Relaxed structures: TaMo2

In TaMo2, every Ta atom was replaced by Ti or Nb. Each began in the structure of TaMo2, and the atoms and the lattice relaxed within its symmetry.

TaMo2 (Cmcm), relaxed in r2SCAN (our DFT code):
{"group": "Cmcm", "cell": {"a": 3.195, "b": 13.619, "c": 4.501}, "sites": [["Mo", "4c", 0, 0.2466, 0.25], ["Mo", "4c", 0, 0.4131, 0.75], ["Ta", "4c", 0, 0.0826, 0.75]]}

TaMo2 (Cmcm), relaxed in OFR2 (VASP):
{"group": "Cmcm", "cell": {"a": 3.181, "b": 13.554, "c": 4.487}, "sites": [["Mo", "4c", 0, 0.2468, 0.25], ["Mo", "4c", 0, 0.4132, 0.75], ["Ta", "4c", 0, 0.0828, 0.75]]}

TaMo2 (Cmcm), relaxed in HSE06 (our DFT code):
{"group": "Cmcm", "cell": {"a": 3.183, "b": 13.601, "c": 4.48}, "sites": [["Mo", "4c", 0, 0.246, 0.25], ["Mo", "4c", 0, 0.4123, 0.75], ["Ta", "4c", 0, 0.0824, 0.75]]}

TaMo2 (Cmcm), relaxed in HISS (our DFT code):
{"group": "Cmcm", "cell": {"a": 3.178, "b": 13.596, "c": 4.467}, "sites": [["Mo", "4c", 0, 0.2456, 0.25], ["Mo", "4c", 0, 0.4119, 0.75], ["Ta", "4c", 0, 0.0823, 0.75]]}

TiMo2 (Cmcm), relaxed in PBEsol (our DFT code):
{"group": "Cmcm", "cell": {"a": 3.111, "b": 13.238, "c": 4.459}, "sites": [["Mo", "4c", 0, 0.2455, 0.25], ["Mo", "4c", 0, 0.4128, 0.75], ["Ti", "4c", 0, 0.0814, 0.75]]}

TiMo2 (Cmcm), relaxed in HSE06 (our DFT code):
{"group": "Cmcm", "cell": {"a": 3.117, "b": 13.21, "c": 4.525}, "sites": [["Mo", "4c", 0, 0.2447, 0.25], ["Mo", "4c", 0, 0.4108, 0.75], ["Ti", "4c", 0, 0.0805, 0.75]]}

NbMo2 (Cmcm), relaxed in PBEsol (our DFT code):
{"group": "Cmcm", "cell": {"a": 3.17, "b": 13.495, "c": 4.485}, "sites": [["Mo", "4c", 0, 0.2474, 0.25], ["Mo", "4c", 0, 0.4136, 0.75], ["Nb", "4c", 0, 0.0834, 0.75]]}

NbMo2 (Cmcm), relaxed in OFR2 (VASP):
{"group": "Cmcm", "cell": {"a": 3.179, "b": 13.538, "c": 4.493}, "sites": [["Mo", "4c", 0, 0.2473, 0.25], ["Mo", "4c", 0, 0.4135, 0.75], ["Nb", "4c", 0, 0.0833, 0.75]]}

NbMo2 (Cmcm), relaxed in HSE06 (our DFT code):
{"group": "Cmcm", "cell": {"a": 3.177, "b": 13.591, "c": 4.48}, "sites": [["Mo", "4c", 0, 0.2467, 0.25], ["Mo", "4c", 0, 0.4129, 0.75], ["Nb", "4c", 0, 0.0831, 0.75]]}

NbMo2 (Cmcm), relaxed in HISS (our DFT code):
{"group": "Cmcm", "cell": {"a": 3.174, "b": 13.598, "c": 4.466}, "sites": [["Mo", "4c", 0, 0.2462, 0.25], ["Mo", "4c", 0, 0.4124, 0.75], ["Nb", "4c", 0, 0.0829, 0.75]]}
